Relaxed structures: CdHgZn3S3Te2

In CdHgZn3S3Te2, every Cd atom was replaced by Be, Mg, Sn or Pb. Each began in the structure of CdHgZn3S3Te2, and the atoms and the lattice relaxed within its symmetry.

CdHgZn3S3Te2 (Cm), relaxed in optPBE-vdW (VASP):
{"group": "Cm", "cell": {"a": 13.931, "b": 4.205, "c": 10.318, "beta": 119.54}, "sites": [["Cd", "2a", 0.2273, 0, 0.8421], ["Hg", "2a", 0.0739, 0.5, 0.368], ["S", "2a", 0.0976, 0.5, 0.1276], ["S", "2a", 0.3276, 0.5, 0.9963], ["S", "2a", 0.3732, 0, 0.328], ["Te", "2a", 0.2045, 0, 0.5527], ["Te", "2a", 0.4987, 0.5, 0.7477], ["Zn", "2a", 0.0054, 0, 0.0137], ["Zn", "2a", 0.2903, 0.5, 0.2009], ["Zn", "2a", 0.4015, 0, 0.5731]]}

CdHgZn3S3Te2 (Cm), relaxed in r2SCAN+rVV10 (our DFT code):
{"group": "Cm", "cell": {"a": 13.658, "b": 4.125, "c": 10.107, "beta": 119.65}, "sites": [["Cd", "2a", 0.2284, 0, 0.8424], ["Hg", "2a", 0.072, 0.5, 0.3654], ["S", "2a", 0.0978, 0.5, 0.1278], ["S", "2a", 0.3285, 0.5, 0.9976], ["S", "2a", 0.3732, 0, 0.3281], ["Te", "2a", 0.2033, 0, 0.5509], ["Te", "2a", 0.4989, 0.5, 0.7479], ["Zn", "2a", 0.006, 0, 0.0144], ["Zn", "2a", 0.2908, 0.5, 0.2019], ["Zn", "2a", 0.4011, 0, 0.5735]]}

CdHgZn3S3Te2 (Cm), relaxed in r2SCANh (our DFT code):
{"group": "Cm", "cell": {"a": 13.711, "b": 4.141, "c": 10.15, "beta": 119.58}, "sites": [["Cd", "2a", 0.2276, 0, 0.8413], ["Hg", "2a", 0.0732, 0.5, 0.367], ["S", "2a", 0.0979, 0.5, 0.129], ["S", "2a", 0.3274, 0.5, 0.9959], ["S", "2a", 0.3743, 0, 0.3285], ["Te", "2a", 0.2032, 0, 0.5505], ["Te", "2a", 0.4987, 0.5, 0.7481], ["Zn", "2a", 0.0057, 0, 0.0147], ["Zn", "2a", 0.2909, 0.5, 0.2014], ["Zn", "2a", 0.4011, 0, 0.5736]]}

BeHgZn3S3Te2 (Cm), relaxed in PBEsol (our DFT code):
{"group": "Cm", "cell": {"a": 13.296, "b": 3.951, "c": 9.801, "beta": 119.97}, "sites": [["Be", "2a", 0.228, 0, 0.841], ["Hg", "2a", 0.0815, 0.5, 0.3866], ["S", "2a", 0.0893, 0.5, 0.1328], ["S", "2a", 0.3007, 0.5, 0.9552], ["S", "2a", 0.3712, 0, 0.321], ["Te", "2a", 0.0241, 0, 0.7592], ["Te", "2a", 0.22, 0, 0.5888], ["Zn", "2a", 0.2819, 0.5, 0.1832], ["Zn", "2a", 0.4105, 0, 0.5781], ["Zn", "2a", 0.4927, 0.5, 0.004]]}

BeHgZn3S3Te2 (Cm), relaxed in r2SCAN (our DFT code):
{"group": "Cm", "cell": {"a": 13.414, "b": 3.983, "c": 9.878, "beta": 120.05}, "sites": [["Be", "2a", 0.2274, 0, 0.8398], ["Hg", "2a", 0.0812, 0.5, 0.3866], ["S", "2a", 0.0896, 0.5, 0.1325], ["S", "2a", 0.3015, 0.5, 0.9561], ["S", "2a", 0.3709, 0, 0.3216], ["Te", "2a", 0.0238, 0, 0.759], ["Te", "2a", 0.2199, 0, 0.5878], ["Zn", "2a", 0.282, 0.5, 0.1835], ["Zn", "2a", 0.4105, 0, 0.5788], ["Zn", "2a", 0.4933, 0.5, 0.0043]]}

BeHgZn3S3Te2 (Cm), relaxed in optPBE-vdW (VASP):
{"group": "Cm", "cell": {"a": 13.597, "b": 4.027, "c": 10.02, "beta": 119.91}, "sites": [["Be", "2a", 0.2728, 0.5, 0.1599], ["Hg", "2a", 0.4175, 0, 0.6118], ["S", "2a", 0.1296, 0.5, 0.6788], ["S", "2a", 0.2002, 0, 0.0461], ["S", "2a", 0.4111, 0, 0.8681], ["Te", "2a", 0.2787, 0.5, 0.4092], ["Te", "2a", 0.475, 0.5, 0.2406], ["Zn", "2a", 0.0078, 0, 0.997], ["Zn", "2a", 0.0888, 0.5, 0.4211], ["Zn", "2a", 0.2186, 0, 0.8172]]}

BeHgZn3S3Te2 (Cm), relaxed in r2SCAN+rVV10 (our DFT code):
{"group": "Cm", "cell": {"a": 13.358, "b": 3.964, "c": 9.832, "beta": 120.09}, "sites": [["Be", "2a", 0.228, 0, 0.8406], ["Hg", "2a", 0.0807, 0.5, 0.3865], ["S", "2a", 0.0895, 0.5, 0.1326], ["S", "2a", 0.3016, 0.5, 0.9563], ["S", "2a", 0.3704, 0, 0.321], ["Te", "2a", 0.0241, 0, 0.7591], ["Te", "2a", 0.2201, 0, 0.5881], ["Zn", "2a", 0.2817, 0.5, 0.1833], ["Zn", "2a", 0.4106, 0, 0.5785], ["Zn", "2a", 0.4932, 0.5, 0.0042]]}

BeHgZn3S3Te2 (Cm), relaxed in r2SCANh (our DFT code):
{"group": "Cm", "cell": {"a": 13.403, "b": 3.979, "c": 9.871, "beta": 120.05}, "sites": [["Be", "2a", 0.227, 0, 0.8393], ["Hg", "2a", 0.0815, 0.5, 0.3868], ["S", "2a", 0.0897, 0.5, 0.1332], ["S", "2a", 0.3012, 0.5, 0.9555], ["S", "2a", 0.3715, 0, 0.3218], ["Te", "2a", 0.0238, 0, 0.7591], ["Te", "2a", 0.2193, 0, 0.5873], ["Zn", "2a", 0.2822, 0.5, 0.1835], ["Zn", "2a", 0.4104, 0, 0.5789], ["Zn", "2a", 0.4933, 0.5, 0.0045]]}

MgHgZn3S3Te2 (Cm), relaxed in PBEsol (our DFT code):
{"group": "Cm", "cell": {"a": 13.555, "b": 4.101, "c": 10.045, "beta": 119.61}, "sites": [["Hg", "2a", 0.0742, 0.5, 0.368], ["Mg", "2a", 0.2327, 0, 0.8484], ["S", "2a", 0.0958, 0.5, 0.128], ["S", "2a", 0.3233, 0.5, 0.9903], ["S", "2a", 0.3734, 0, 0.3269], ["Te", "2a", 0.0027, 0, 0.7478], ["Te", "2a", 0.2039, 0, 0.5561], ["Zn", "2a", 0.0037, 0, 0.0108], ["Zn", "2a", 0.2897, 0.5, 0.2003], ["Zn", "2a", 0.4006, 0, 0.5734]]}

MgHgZn3S3Te2 (Cm), relaxed in r2SCAN (our DFT code):
{"group": "Cm", "cell": {"a": 13.679, "b": 4.128, "c": 10.113, "beta": 119.83}, "sites": [["Hg", "2a", 0.0741, 0.5, 0.3693], ["Mg", "2a", 0.2326, 0, 0.8481], ["S", "2a", 0.0957, 0.5, 0.128], ["S", "2a", 0.3226, 0.5, 0.9885], ["S", "2a", 0.3727, 0, 0.3267], ["Te", "2a", 0.0038, 0, 0.7484], ["Te", "2a", 0.2048, 0, 0.557], ["Zn", "2a", 0.0036, 0, 0.0106], ["Zn", "2a", 0.2892, 0.5, 0.1993], ["Zn", "2a", 0.4009, 0, 0.574]]}

MgHgZn3S3Te2 (Cm), relaxed in optPBE-vdW (VASP):
{"group": "Cm", "cell": {"a": 13.875, "b": 4.182, "c": 10.257, "beta": 119.83}, "sites": [["Hg", "2a", 0.0758, 0.5, 0.372], ["Mg", "2a", 0.2326, 0, 0.8489], ["S", "2a", 0.0948, 0.5, 0.1276], ["S", "2a", 0.3206, 0.5, 0.9857], ["S", "2a", 0.3721, 0, 0.3258], ["Te", "2a", 0.0053, 0, 0.7486], ["Te", "2a", 0.2066, 0, 0.5606], ["Zn", "2a", 0.0024, 0, 0.0091], ["Zn", "2a", 0.2882, 0.5, 0.198], ["Zn", "2a", 0.4015, 0, 0.5738]]}

MgHgZn3S3Te2 (Cm), relaxed in r2SCAN+rVV10 (our DFT code):
{"group": "Cm", "cell": {"a": 13.617, "b": 4.11, "c": 10.066, "beta": 119.89}, "sites": [["Hg", "2a", 0.0734, 0.5, 0.3683], ["Mg", "2a", 0.2331, 0, 0.8484], ["S", "2a", 0.0957, 0.5, 0.1278], ["S", "2a", 0.3231, 0.5, 0.9894], ["S", "2a", 0.3723, 0, 0.3266], ["Te", "2a", 0.004, 0, 0.7484], ["Te", "2a", 0.2046, 0, 0.5569], ["Zn", "2a", 0.0037, 0, 0.0106], ["Zn", "2a", 0.2892, 0.5, 0.1997], ["Zn", "2a", 0.4009, 0, 0.574]]}

MgHgZn3S3Te2 (Cm), relaxed in r2SCANh (our DFT code):
{"group": "Cm", "cell": {"a": 13.663, "b": 4.124, "c": 10.105, "beta": 119.81}, "sites": [["Hg", "2a", 0.0746, 0.5, 0.3698], ["Mg", "2a", 0.2322, 0, 0.8473], ["S", "2a", 0.0957, 0.5, 0.1288], ["S", "2a", 0.3221, 0.5, 0.9878], ["S", "2a", 0.3733, 0, 0.3269], ["Te", "2a", 0.0038, 0, 0.7486], ["Te", "2a", 0.2045, 0, 0.5565], ["Zn", "2a", 0.0035, 0, 0.0109], ["Zn", "2a", 0.2894, 0.5, 0.1993], ["Zn", "2a", 0.401, 0, 0.5741]]}

SnHgZn3S3Te2 (Cm), relaxed in PBEsol (our DFT code):
{"group": "Cm", "cell": {"a": 12.933, "b": 4.129, "c": 10.683, "beta": 118.23}, "sites": [["Hg", "2a", 0.072, 0.5, 0.335], ["S", "2a", 0.0916, 0.5, 0.1126], ["S", "2a", 0.3294, 0.5, 0.0277], ["S", "2a", 0.3742, 0, 0.3443], ["Sn", "2a", 0.2572, 0, 0.8459], ["Te", "2a", 0.1784, 0, 0.5227], ["Te", "2a", 0.5, 0.5, 0.7516], ["Zn", "2a", 0.0043, 0, 0.0072], ["Zn", "2a", 0.2968, 0.5, 0.2276], ["Zn", "2a", 0.396, 0, 0.5754]]}

SnHgZn3S3Te2 (Cm), relaxed in r2SCAN (our DFT code):
{"group": "Cm", "cell": {"a": 13.121, "b": 4.161, "c": 10.799, "beta": 118.63}, "sites": [["Hg", "2a", 0.0734, 0.5, 0.3359], ["S", "2a", 0.0926, 0.5, 0.1129], ["S", "2a", 0.3305, 0.5, 0.0279], ["S", "2a", 0.3742, 0, 0.3436], ["Sn", "2a", 0.2535, 0, 0.8467], ["Te", "2a", 0.1794, 0, 0.522], ["Te", "2a", 0.499, 0.5, 0.7519], ["Zn", "2a", 0.0052, 0, 0.0091], ["Zn", "2a", 0.2972, 0.5, 0.2266], ["Zn", "2a", 0.395, 0, 0.5735]]}

SnHgZn3S3Te2 (Cm), relaxed in optPBE-vdW (VASP):
{"group": "Cm", "cell": {"a": 13.391, "b": 4.22, "c": 10.928, "beta": 118.4}, "sites": [["Hg", "2a", 0.0746, 0.5, 0.3376], ["S", "2a", 0.0943, 0.5, 0.1129], ["S", "2a", 0.3325, 0.5, 0.0277], ["S", "2a", 0.3744, 0, 0.343], ["Sn", "2a", 0.2504, 0, 0.8463], ["Te", "2a", 0.1802, 0, 0.5248], ["Te", "2a", 0.4971, 0.5, 0.7506], ["Zn", "2a", 0.0058, 0, 0.0088], ["Zn", "2a", 0.2974, 0.5, 0.2258], ["Zn", "2a", 0.3935, 0, 0.5726]]}

SnHgZn3S3Te2 (Cm), relaxed in r2SCAN+rVV10 (our DFT code):
{"group": "Cm", "cell": {"a": 12.983, "b": 4.133, "c": 10.764, "beta": 118.55}, "sites": [["Hg", "2a", 0.4267, 0, 0.6663], ["S", "2a", 0.1261, 0.5, 0.6552], ["S", "2a", 0.1703, 0, 0.9715], ["S", "2a", 0.4079, 0, 0.8886], ["Sn", "2a", 0.2441, 0.5, 0.153], ["Te", "2a", 0.0002, 0, 0.2478], ["Te", "2a", 0.3223, 0.5, 0.4778], ["Zn", "2a", 0.1049, 0.5, 0.4256], ["Zn", "2a", 0.2023, 0, 0.7717], ["Zn", "2a", 0.4953, 0.5, 0.9925]]}

SnHgZn3S3Te2 (Cm), relaxed in r2SCANh (our DFT code):
{"group": "Cm", "cell": {"a": 13.096, "b": 4.159, "c": 10.798, "beta": 118.61}, "sites": [["Hg", "2a", 0.4262, 0, 0.6632], ["S", "2a", 0.1255, 0.5, 0.6567], ["S", "2a", 0.1709, 0, 0.9734], ["S", "2a", 0.408, 0, 0.8863], ["Sn", "2a", 0.2464, 0.5, 0.1535], ["Te", "2a", 0.0004, 0, 0.2475], ["Te", "2a", 0.3204, 0.5, 0.479], ["Zn", "2a", 0.1043, 0.5, 0.4265], ["Zn", "2a", 0.203, 0, 0.7736], ["Zn", "2a", 0.495, 0.5, 0.9904]]}

HgPbZn3S3Te2 (Cm), unstable to distortion according to a learned potential, relaxed in PBEsol (our DFT code):
{"group": "Cm", "cell": {"a": 13.205, "b": 4.153, "c": 10.589, "beta": 117.67}, "sites": [["Hg", "2a", 0.0687, 0.5, 0.3348], ["Pb", "2a", 0.2459, 0, 0.8429], ["S", "2a", 0.099, 0.5, 0.1159], ["S", "2a", 0.3419, 0.5, 0.0347], ["S", "2a", 0.3758, 0, 0.3433], ["Te", "2a", 0.1789, 0, 0.5185], ["Te", "2a", 0.488, 0.5, 0.747], ["Zn", "2a", 0.0107, 0, 0.0138], ["Zn", "2a", 0.2993, 0.5, 0.2266], ["Zn", "2a", 0.3918, 0, 0.5727]]}

HgPbZn3S3Te2 (Cm), unstable to distortion according to a learned potential, relaxed in r2SCAN (our DFT code):
{"group": "Cm", "cell": {"a": 13.401, "b": 4.19, "c": 10.662, "beta": 117.9}, "sites": [["Hg", "2a", 0.0688, 0.5, 0.3361], ["Pb", "2a", 0.2432, 0, 0.8432], ["S", "2a", 0.1002, 0.5, 0.1165], ["S", "2a", 0.3436, 0.5, 0.0347], ["S", "2a", 0.3754, 0, 0.3425], ["Te", "2a", 0.1799, 0, 0.5184], ["Te", "2a", 0.4867, 0.5, 0.7466], ["Zn", "2a", 0.0117, 0, 0.0154], ["Zn", "2a", 0.2996, 0.5, 0.225], ["Zn", "2a", 0.3909, 0, 0.5716]]}

HgPbZn3S3Te2 (Cm), unstable to distortion according to a learned potential, relaxed in optPBE-vdW (VASP):
{"group": "Cm", "cell": {"a": 13.678, "b": 4.249, "c": 10.781, "beta": 117.83}, "sites": [["Hg", "2a", 0.0703, 0.5, 0.3391], ["Pb", "2a", 0.2401, 0, 0.8442], ["S", "2a", 0.101, 0.5, 0.1166], ["S", "2a", 0.3443, 0.5, 0.0331], ["S", "2a", 0.3753, 0, 0.3412], ["Te", "2a", 0.1819, 0, 0.5224], ["Te", "2a", 0.4858, 0.5, 0.7451], ["Zn", "2a", 0.0117, 0, 0.0141], ["Zn", "2a", 0.299, 0.5, 0.2234], ["Zn", "2a", 0.3905, 0, 0.5707]]}

HgPbZn3S3Te2 (Cm), unstable to distortion according to a learned potential, relaxed in r2SCAN+rVV10 (our DFT code):
{"group": "Cm", "cell": {"a": 13.211, "b": 4.161, "c": 10.66, "beta": 117.86}, "sites": [["Hg", "2a", 0.0691, 0.5, 0.3327], ["Pb", "2a", 0.2473, 0, 0.8435], ["S", "2a", 0.0991, 0.5, 0.1141], ["S", "2a", 0.3421, 0.5, 0.0359], ["S", "2a", 0.3751, 0, 0.3443], ["Te", "2a", 0.177, 0, 0.5177], ["Te", "2a", 0.4884, 0.5, 0.7477], ["Zn", "2a", 0.0109, 0, 0.0136], ["Zn", "2a", 0.3002, 0.5, 0.2279], ["Zn", "2a", 0.3908, 0, 0.5726]]}

HgPbZn3S3Te2 (Cm), unstable to distortion according to a learned potential, relaxed in r2SCANh (our DFT code):
{"group": "Cm", "cell": {"a": 13.365, "b": 4.188, "c": 10.667, "beta": 117.9}, "sites": [["Hg", "2a", 0.0693, 0.5, 0.3369], ["Pb", "2a", 0.2437, 0, 0.8425], ["S", "2a", 0.0995, 0.5, 0.1172], ["S", "2a", 0.3419, 0.5, 0.0334], ["S", "2a", 0.3758, 0, 0.3425], ["Te", "2a", 0.1799, 0, 0.5174], ["Te", "2a", 0.4875, 0.5, 0.7474], ["Zn", "2a", 0.0113, 0, 0.0159], ["Zn", "2a", 0.2994, 0.5, 0.2251], ["Zn", "2a", 0.3916, 0, 0.5717]]}

HgPbZn3S3Te2 (Cm), held on the lattice of CdHgZn3S3Te2, relaxed in HSE06 (our DFT code):
{"group": "Cm", "cell": {"a": 13.758, "b": 4.163, "c": 10.198, "beta": 119.5}, "sites": [["Hg", "2a", 0.0619, 0.5, 0.34], ["Pb", "2a", 0.2343, 0, 0.8481], ["S", "2a", 0.1051, 0.5, 0.1207], ["S", "2a", 0.355, 0.5, 0.0364], ["S", "2a", 0.3753, 0, 0.3368], ["Te", "2a", 0.1837, 0, 0.5219], ["Te", "2a", 0.4819, 0.5, 0.7392], ["Zn", "2a", 0.0169, 0, 0.0167], ["Zn", "2a", 0.2984, 0.5, 0.2199], ["Zn", "2a", 0.3875, 0, 0.5703]]}

HgPbZn3S3Te2 (Cm), held on the lattice of CdHgZn3S3Te2, relaxed in PBEsol (our DFT code):
{"group": "Cm", "cell": {"a": 13.601, "b": 4.111, "c": 10.078, "beta": 119.5}, "sites": [["Hg", "2a", 0.0595, 0.5, 0.3336], ["Pb", "2a", 0.2369, 0, 0.8533], ["S", "2a", 0.1057, 0.5, 0.1169], ["S", "2a", 0.3608, 0.5, 0.0439], ["S", "2a", 0.374, 0, 0.3377], ["Te", "2a", 0.1811, 0, 0.5241], ["Te", "2a", 0.4819, 0.5, 0.7363], ["Zn", "2a", 0.0177, 0, 0.0127], ["Zn", "2a", 0.2985, 0.5, 0.2219], ["Zn", "2a", 0.3839, 0, 0.5696]]}

HgPbZn3S3Te2 (Cm), held on the lattice of CdHgZn3S3Te2, relaxed in r2SCAN (our DFT code):
{"group": "Cm", "cell": {"a": 13.726, "b": 4.145, "c": 10.159, "beta": 119.6}, "sites": [["Hg", "2a", 0.0601, 0.5, 0.335], ["Pb", "2a", 0.2353, 0, 0.8526], ["S", "2a", 0.1068, 0.5, 0.1173], ["S", "2a", 0.3604, 0.5, 0.0421], ["S", "2a", 0.3736, 0, 0.3377], ["Te", "2a", 0.1816, 0, 0.524], ["Te", "2a", 0.4805, 0.5, 0.7366], ["Zn", "2a", 0.0183, 0, 0.0142], ["Zn", "2a", 0.2995, 0.5, 0.221], ["Zn", "2a", 0.384, 0, 0.5695]]}

HgPbZn3S3Te2 (Cm), held on the lattice of CdHgZn3S3Te2, relaxed in optPBE-vdW (VASP):
{"group": "Cm", "cell": {"a": 13.931, "b": 4.205, "c": 10.318, "beta": 119.54}, "sites": [["Hg", "2a", 0.0619, 0.5, 0.3378], ["Pb", "2a", 0.2353, 0, 0.8532], ["S", "2a", 0.1058, 0.5, 0.1169], ["S", "2a", 0.3588, 0.5, 0.0402], ["S", "2a", 0.3732, 0, 0.3369], ["Te", "2a", 0.1832, 0, 0.5271], ["Te", "2a", 0.4819, 0.5, 0.7364], ["Zn", "2a", 0.017, 0, 0.0123], ["Zn", "2a", 0.2982, 0.5, 0.22], ["Zn", "2a", 0.3847, 0, 0.5692]]}

HgPbZn3S3Te2 (Cm), held on the lattice of CdHgZn3S3Te2, relaxed in r2SCAN+rVV10 (our DFT code):
{"group": "Cm", "cell": {"a": 13.657, "b": 4.125, "c": 10.105, "beta": 119.64}, "sites": [["Hg", "2a", 0.0593, 0.5, 0.3319], ["Pb", "2a", 0.2364, 0, 0.8545], ["S", "2a", 0.1072, 0.5, 0.1157], ["S", "2a", 0.3626, 0.5, 0.0449], ["S", "2a", 0.3735, 0, 0.3385], ["Te", "2a", 0.1796, 0, 0.5243], ["Te", "2a", 0.4806, 0.5, 0.7354], ["Zn", "2a", 0.0187, 0, 0.0127], ["Zn", "2a", 0.3001, 0.5, 0.2227], ["Zn", "2a", 0.3821, 0, 0.5694]]}

HgPbZn3S3Te2 (Cm), held on the lattice of CdHgZn3S3Te2, relaxed in r2SCANh (our DFT code):
{"group": "Cm", "cell": {"a": 13.711, "b": 4.142, "c": 10.149, "beta": 119.58}, "sites": [["Hg", "2a", 0.0603, 0.5, 0.3362], ["Pb", "2a", 0.2351, 0, 0.8512], ["S", "2a", 0.1065, 0.5, 0.1184], ["S", "2a", 0.359, 0.5, 0.0407], ["S", "2a", 0.3742, 0, 0.3376], ["Te", "2a", 0.1819, 0, 0.5228], ["Te", "2a", 0.4809, 0.5, 0.7374], ["Zn", "2a", 0.0181, 0, 0.0151], ["Zn", "2a", 0.2993, 0.5, 0.2209], ["Zn", "2a", 0.3849, 0, 0.5698]]}
